Relaxed structures: HfFeGe

One point defect at a time was put into HfFeGe: Ge vacancy (next to 6 Fe and 3 Hf); Ge vacancy (next to 3 Fe and 6 Hf); Hf vacancy. The perfect cell has 27 atoms. Its lattice was held, and the atoms relaxed.

HfFeGe (P31m), relaxed in PBEsol:
{"group": "P31m", "cell": {"a": 6.445, "c": 3.678}, "sites": [["Fe", "3c", 0, 0.2393, 0.9999], ["Ge", "1a", 0, 0, 0.4999], ["Ge", "2b", "1/3", "2/3", 0.0001], ["Hf", "3c", 0, 0.584, 0.5001]]}

A neutral Ge vacancy (next to 6 Fe and 3 Hf) in HfFeGe (P31m), 27-atom cell, spin-polarized, relaxed in PBEsol:
{"group": "R3m", "cell": {"a": 11.163, "c": 11.034}, "sites": [["Fe", "9b", 0.0745, 0.1491, 0.6548], ["Fe", "9b", 0.0819, 0.1639, 0.0132], ["Fe", "9b", 0.0829, 0.1659, 0.3252], ["Ge", "3a", 0, 0, 0.1702], ["Ge", "3a", 0, 0, 0.4812], ["Ge", "18c", 0.0011, 0.3232, 0.6685], ["Hf", "9b", 0.1939, 0.3878, 0.8428], ["Hf", "9b", 0.1958, 0.3916, 0.1596], ["Hf", "9b", 0.216, 0.108, 0.8391]]}

A neutral Ge vacancy (next to 3 Fe and 6 Hf) in HfFeGe (P31m), 27-atom cell, spin-polarized, relaxed in PBEsol (doubtful):
{"group": "R3", "cell": {"a": 11.163, "c": 11.034}, "sites": [["Fe", "9b", 0.0761, 0.5791, 0.6533], ["Fe", "9b", 0.0767, 0.5825, 0.0146], ["Fe", "9b", 0.077, 0.8226, 0.6641], ["Ge", "3a", 0, 0, 0.0032], ["Ge", "3a", 0, 0, 0.6632], ["Ge", "9b", 0.0033, 0.3464, 0.3343], ["Ge", "9b", 0.0064, 0.6942, 0.166], ["Hf", "9b", 0.178, 0.0298, 0.1844], ["Hf", "9b", 0.1834, 0.0493, 0.484], ["Hf", "9b", 0.2005, 0.0726, 0.8327]]}
